Relaxed structures: Sn3SSe5

Shear strain was applied to Sn3SSe5 between [1-100] and [11-20]. The strain is the decrease of the right angle between them, in hundredths of a radian. Indices refer to the conventional cell of the ordered crystal (R3). On the hexagonal axes of the simpler crystal in which S and Se aren't told apart, [11-20] is of the type <10-10> and [1-100] is of the type <11-20>. Only the atoms relaxed in the strained cells.

Sn3SSe5 (R3), relaxed in r2SCAN+D3(BJ) (our DFT code):
{"group": "R3", "cell": {"a": 6.576, "c": 18.584}, "sites": [["S", "3a", 0, 0, 0.9222], ["Se", "3a", 0, 0, 0.2474], ["Se", "3a", 0, 0, 0.5807], ["Se", "9b", 0.0018, 0.334, 0.4175], ["Sn", "9b", 0, 0.6705, 0.9991]]}

Sn3SSe5 (R3), relaxed in r2SCAN+rVV10 (VASP):
{"group": "R3", "cell": {"a": 6.573, "c": 18.614}, "sites": [["S", "3a", 0, 0, 0.9221], ["Se", "3a", 0, 0, 0.2474], ["Se", "3a", 0, 0, 0.5806], ["Se", "9b", 0.0018, 0.3341, 0.4175], ["Sn", "9b", 0, 0.6706, 0.9991]]}

Sn3SSe5 (R3), +1.2% shear strain between [1-100] and [11-20], relaxed in r2SCAN+D3(BJ) (our DFT code):
9
Lattice="-1.8785 3.2765 -6.1951 3.7965 0.0228 -6.1951 -1.918 -3.2992 -6.1951" pbc="T T T"
Se -0.001 -0.001 -13.987
Se -0.022 -2.191 -10.826
Se -1.884 1.093 -10.827
Se 1.911 1.098 -10.827
Se -0.001 0.001 -7.793
Sn -1.906 -1.132 -6.211
Sn 1.914 -1.072 -6.211
Sn -0.009 2.204 -6.211
S -0.001 0 -1.447

Sn3SSe5 (R3), +1.2% shear strain between [1-100] and [11-20], relaxed in rVV10 (our DFT code):
9
Lattice="-1.9303 3.3667 -6.0247 3.9011 0.0234 -6.0247 -1.9708 -3.3901 -6.0247" pbc="T T T"
Se -0.001 0 -13.684
Se -1.938 1.126 -10.451
Se 1.967 1.127 -10.45
Se -0.025 -2.254 -10.449
Se -0.001 0.001 -7.663
Sn -1.959 -1.169 -6.042
Sn 1.971 -1.099 -6.041
Sn -0.013 2.268 -6.041
S -0.001 0 -1.474

Sn3SSe5 (R3), +2.4% shear strain between [1-100] and [11-20], relaxed in r2SCAN+D3(BJ) (our DFT code):
9
Lattice="-1.8588 3.2651 -6.1951 3.7965 0.0456 -6.1951 -1.9377 -3.3106 -6.1951" pbc="T T T"
Se -0.003 -0.001 -13.987
Se -0.033 -2.191 -10.826
Se -1.876 1.081 -10.828
Se 1.919 1.109 -10.827
Se -0.002 0.002 -7.794
Sn -1.914 -1.144 -6.211
Sn 1.907 -1.06 -6.211
Sn 0.004 2.203 -6.211
S -0.002 0 -1.447

Sn3SSe5 (R3), +2.4% shear strain between [1-100] and [11-20], relaxed in rVV10 (our DFT code):
9
Lattice="-1.91 3.355 -6.0247 3.9011 0.0468 -6.0247 -1.9911 -3.4018 -6.0247" pbc="T T T"
Se -0.002 -0.001 -13.684
Se -1.93 1.114 -10.452
Se -0.037 -2.253 -10.449
Se 1.976 1.139 -10.45
Se -0.002 0.002 -7.664
Sn -1.967 -1.18 -6.042
Sn 1.964 -1.087 -6.041
Sn 0 2.267 -6.041
S -0.002 0 -1.474

Sn3SSe5 (R3), +3.6% shear strain between [1-100] and [11-20], relaxed in r2SCAN+D3(BJ) (our DFT code):
9
Lattice="-1.8391 3.2537 -6.1951 3.7965 0.0683 -6.1951 -1.9574 -3.322 -6.1951" pbc="T T T"
Se -0.004 -0.001 -13.987
Se -0.045 -2.191 -10.825
Se -1.868 1.069 -10.829
Se 1.927 1.12 -10.827
Se -0.003 0.003 -7.794
Sn -1.921 -1.155 -6.211
Sn 1.9 -1.048 -6.212
Sn 0.017 2.203 -6.211
S -0.003 0.001 -1.447

Sn3SSe5 (R3), +3.6% shear strain between [1-100] and [11-20], relaxed in rVV10 (our DFT code):
9
Lattice="-1.8897 3.3433 -6.0247 3.9011 0.0702 -6.0247 -2.0113 -3.4135 -6.0247" pbc="T T T"
Se -0.003 -0.001 -13.684
Se -1.922 1.102 -10.452
Se -0.049 -2.253 -10.448
Se 1.985 1.15 -10.45
Se -0.002 0.003 -7.664
Sn -1.976 -1.192 -6.043
Sn 1.957 -1.075 -6.04
Sn 0.013 2.266 -6.042
S -0.003 0 -1.474

Sn3SSe5 (R3), +3.6% shear strain between [1-100] and [11-20], relaxed in r2SCAN+rVV10 (VASP):
9
Lattice="-1.8384 3.2525 -6.2044 3.7952 0.0683 -6.2044 -1.9567 -3.3209 -6.2044" pbc="T T T"
Se -0.004 -0.001 -14.008
Se -0.045 -2.19 -10.841
Se -1.867 1.069 -10.844
Se 1.927 1.12 -10.842
Se -0.004 0.003 -7.806
Sn -1.921 -1.156 -6.221
Sn 1.9 -1.047 -6.221
Sn 0.017 2.202 -6.22
S -0.004 0.001 -1.45
